Relaxed structures: ZrTiCo2

The Ti and Zr atoms of ZrTiCo2 were arranged in different patterns on the sites that they share. All patterns used one cell of 16 atoms with 8 of these sites, and the atoms and the lattice relaxed.

ZrTiCo2 (P4/mmm), P4/mmm order with 67% unlike pairs, spin-polarized, relaxed in PBEsol (VASP):
{"group": "P4/mmm", "cell": {"a": 6.044, "c": 6.166}, "sites": [["Co", "8r", 0.2471, 0.2471, 0.2335], ["Ti", "1a", 0, 0, 0], ["Ti", "1d", 0.5, 0.5, 0.5], ["Ti", "2f", 0, 0.5, 0], ["Zr", "1b", 0, 0, 0.5], ["Zr", "1c", 0.5, 0.5, 0], ["Zr", "2e", 0, 0.5, 0.5]]}

ZrTiCo2 (P42/mmc), spin-polarized, relaxed in PBEsol (VASP):
{"group": "P4_2/mmc", "cell": {"a": 6.147, "c": 5.938}, "sites": [["Co", "8n", 0.2661, 0.2661, 0.25], ["Ti", "2b", 0.5, 0.5, 0], ["Ti", "2c", 0, 0.5, 0], ["Zr", "2a", 0, 0, 0], ["Zr", "2d", 0, 0.5, 0.5]]}

ZrTiCo2 (P4/mmm), P4/mmm order with 33% unlike pairs, relaxed in r2SCAN (VASP) (doubtful: the cells may be in different spin or electronic states, so their differences needn't come from the stated change):
{"group": "P4/mmm", "cell": {"a": 2.92, "c": 6.658}, "sites": [["Co", "2h", 0.5, 0.5, 0.2875], ["Ti", "1b", 0, 0, 0.5], ["Zr", "1a", 0, 0, 0]]}

ZrTiCo2 (P4/mmm), P4/mmm order with 33% unlike pairs, relaxed in PBEsol (VASP):
{"group": "P4/mmm", "cell": {"a": 2.914, "c": 6.531}, "sites": [["Co", "2h", 0.5, 0.5, 0.2863], ["Ti", "1b", 0, 0, 0.5], ["Zr", "1a", 0, 0, 0]]}
